Relaxed structures: TaSn3S5Se3

In TaSn3S5Se3, a fraction x of the Se atoms was replaced by Te. Every composition used one cell of 12 atoms with 3 of these sites, and the atoms and the lattice relaxed.

TaSn3S5Se3 (Pm), relaxed in r2SCAN+rVV10 (our DFT code):
{"group": "Pm", "cell": {"a": 6.038, "b": 3.647, "c": 13.07, "beta": 90.67}, "sites": [["S", "1a", 0.2433, 0, 0.1706], ["S", "1a", 0.7539, 0, 0.8289], ["S", "1a", 0.7666, 0, 0.3366], ["S", "1b", 0.2579, 0.5, 0.412], ["S", "1b", 0.7724, 0.5, 0.5867], ["Se", "1a", 0.2397, 0, 0.6765], ["Se", "1b", 0.2442, 0.5, 0.9029], ["Se", "1b", 0.7329, 0.5, 0.0855], ["Sn", "1a", 0.0053, 0, 0.0049], ["Sn", "1a", 0.0256, 0, 0.4963], ["Sn", "1b", 0.0016, 0.5, 0.2524], ["Ta", "1b", 0.9566, 0.5, 0.7467]]}

TaSn3S5Se3 (Pm), relaxed in optB88-vdW (CP2K):
{"group": "Pm", "cell": {"a": 5.975, "b": 3.735, "c": 13.379, "beta": 90.88}, "sites": [["S", "1a", 0.2554, 0, 0.171], ["S", "1a", 0.7434, 0, 0.8246], ["S", "1a", 0.7639, 0, 0.3367], ["S", "1b", 0.2733, 0.5, 0.4111], ["S", "1b", 0.7599, 0.5, 0.591], ["Se", "1a", 0.2356, 0, 0.6821], ["Se", "1b", 0.2467, 0.5, 0.8983], ["Se", "1b", 0.7282, 0.5, 0.0846], ["Sn", "1a", 0.0124, 0, 0.0055], ["Sn", "1a", 0.0384, 0, 0.4966], ["Sn", "1b", 0.004, 0.5, 0.2526], ["Ta", "1b", 0.9388, 0.5, 0.7458]]}

TaSn3S5TeSe2 (Pm), relaxed in r2SCAN+rVV10 (our DFT code):
{"group": "Pm", "cell": {"a": 6.131, "b": 3.67, "c": 13.284, "beta": 90.83}, "sites": [["S", "1a", 0.2344, 0, 0.1751], ["S", "1a", 0.7663, 0, 0.8252], ["S", "1a", 0.7664, 0, 0.3381], ["S", "1b", 0.2507, 0.5, 0.4119], ["S", "1b", 0.7736, 0.5, 0.5839], ["Se", "1a", 0.2318, 0, 0.6713], ["Se", "1b", 0.7311, 0.5, 0.0905], ["Sn", "1a", 0.0224, 0, 0.4947], ["Sn", "1a", 0.9994, 0, 0.012], ["Sn", "1b", 0.9988, 0.5, 0.2558], ["Ta", "1b", 0.9522, 0.5, 0.7418], ["Te", "1b", 0.2731, 0.5, 0.8998]]}

TaSn3S5TeSe2 (Pm), relaxed in rVV10 (our DFT code):
{"group": "Pm", "cell": {"a": 6.064, "b": 3.731, "c": 13.666, "beta": 91.99}, "sites": [["S", "1a", 0.2434, 0, 0.1774], ["S", "1a", 0.7578, 0, 0.8185], ["S", "1a", 0.7633, 0, 0.3381], ["S", "1b", 0.2676, 0.5, 0.4124], ["S", "1b", 0.764, 0.5, 0.5838], ["Se", "1a", 0.2352, 0, 0.6759], ["Se", "1b", 0.7178, 0.5, 0.0913], ["Sn", "1a", 0.0351, 0, 0.4941], ["Sn", "1a", 0.9973, 0, 0.0151], ["Sn", "1b", 0.0009, 0.5, 0.2572], ["Ta", "1b", 0.9399, 0.5, 0.7386], ["Te", "1b", 0.2776, 0.5, 0.8978]]}

TaSn3S5TeSe2 (Pm), relaxed in optB88-vdW (CP2K):
{"group": "Pm", "cell": {"a": 6.074, "b": 3.733, "c": 13.701, "beta": 91.82}, "sites": [["S", "1a", 0.2413, 0, 0.1775], ["S", "1a", 0.7607, 0, 0.8156], ["S", "1a", 0.762, 0, 0.3389], ["S", "1b", 0.2669, 0.5, 0.4118], ["S", "1b", 0.7641, 0.5, 0.586], ["Se", "1a", 0.2357, 0, 0.6756], ["Se", "1b", 0.7179, 0.5, 0.0919], ["Sn", "1a", 0.0368, 0, 0.4948], ["Sn", "1a", 0.9959, 0, 0.0154], ["Sn", "1b", 0.9984, 0.5, 0.2574], ["Ta", "1b", 0.9429, 0.5, 0.738], ["Te", "1b", 0.2774, 0.5, 0.8971]]}

TaSn3S5Te2Se (Pm), relaxed in rVV10 (our DFT code):
{"group": "Pm", "cell": {"a": 6.19, "b": 3.805, "c": 13.612, "beta": 90.55}, "sites": [["S", "1a", 0.2269, 0, 0.8284], ["S", "1a", 0.7566, 0, 0.1762], ["S", "1a", 0.7692, 0, 0.6505], ["S", "1b", 0.2669, 0.5, 0.6006], ["S", "1b", 0.7889, 0.5, 0.4071], ["Se", "1b", 0.2402, 0.5, 0.1046], ["Sn", "1a", 0.0128, 0, 0.9952], ["Sn", "1a", 0.0554, 0, 0.5096], ["Sn", "1b", 0.9864, 0.5, 0.7441], ["Ta", "1b", 0.9404, 0.5, 0.2523], ["Te", "1a", 0.2725, 0, 0.3198], ["Te", "1b", 0.6839, 0.5, 0.9117]]}

TaSn3S5Te3 (Pm), relaxed in rVV10 (our DFT code):
{"group": "Pm", "cell": {"a": 6.247, "b": 3.831, "c": 13.845, "beta": 90.42}, "sites": [["S", "1a", 0.2186, 0, 0.8252], ["S", "1a", 0.7652, 0, 0.1813], ["S", "1a", 0.77, 0, 0.649], ["S", "1b", 0.2645, 0.5, 0.6014], ["S", "1b", 0.7902, 0.5, 0.4091], ["Sn", "1a", 0.0561, 0, 0.5124], ["Sn", "1a", 0.9975, 0, 0.9868], ["Sn", "1b", 0.9852, 0.5, 0.7416], ["Ta", "1b", 0.9382, 0.5, 0.2571], ["Te", "1a", 0.2676, 0, 0.3242], ["Te", "1b", 0.2673, 0.5, 0.1062], ["Te", "1b", 0.6795, 0.5, 0.9058]]}

TaSn3S5Te3 (Pm), relaxed in optB88-vdW (CP2K):
{"group": "Pm", "cell": {"a": 6.277, "b": 3.841, "c": 13.876, "beta": 91.08}, "sites": [["S", "1a", 0.2124, 0, 0.8261], ["S", "1a", 0.7694, 0, 0.6465], ["S", "1a", 0.7699, 0, 0.1835], ["S", "1b", 0.2637, 0.5, 0.6043], ["S", "1b", 0.7935, 0.5, 0.4063], ["Sn", "1a", 0.0608, 0, 0.5126], ["Sn", "1a", 0.9937, 0, 0.9869], ["Sn", "1b", 0.98, 0.5, 0.7414], ["Ta", "1b", 0.943, 0.5, 0.2573], ["Te", "1a", 0.2702, 0, 0.3251], ["Te", "1b", 0.2662, 0.5, 0.1059], ["Te", "1b", 0.6772, 0.5, 0.9043]]}
